Relaxed structures: ScInN2

The amount of Cd in ScInN2 was varied, by putting it in place of one In atom in cells of 32 and 16 atoms. In each cell the atoms and the lattice relaxed.

Cd substituting for In in ScInN2 (I41/amd), 12.5% Cd, relaxed in PBEsol (VASP):
{"group": "I-42m", "cell": {"a": 6.466, "c": 18.283}, "sites": [["Cd", "2a", 0, 0, 0], ["In", "2b", 0, 0, 0.5], ["In", "4d", 0, 0.5, 0.25], ["In", "8i", 0.2494, 0.2494, 0.1239], ["N", "4e", 0, 0, 0.132], ["N", "4e", 0, 0, 0.371], ["N", "8h", 0, 0.5, 0.1217], ["N", "8i", 0.2452, 0.2452, 0.496], ["N", "8i", 0.25, 0.25, 0.7527], ["Sc", "4c", 0, 0.5, 0], ["Sc", "4e", 0, 0, 0.2511], ["Sc", "8i", 0.2476, 0.2476, 0.8759]]}

Cd substituting for In in ScInN2 (I41/amd), 25% Cd, relaxed in PBEsol (VASP):
16
Lattice="-2.2815 2.2815 -4.5947 2.2815 -2.2815 -4.5947 -4.5659 -4.5659 0" pbc="T T T"
N 0 0 -7.012
N -2.283 -2.283 -6.812
N -0.004 -2.324 -4.658
N -4.562 -2.242 -4.658
Sc -2.283 -2.283 -4.595
Cd 0 0 -4.595
N -2.242 -4.562 -4.532
N -2.324 -0.004 -4.532
N -2.283 -2.283 -2.377
Sc -2.295 -4.577 -2.297
In -4.567 -2.285 -2.297
In 0.001 -2.281 -2.297
Sc -2.271 0.011 -2.297
N 0 0 -2.177
In -2.283 -2.283 0
Sc 0 0 0
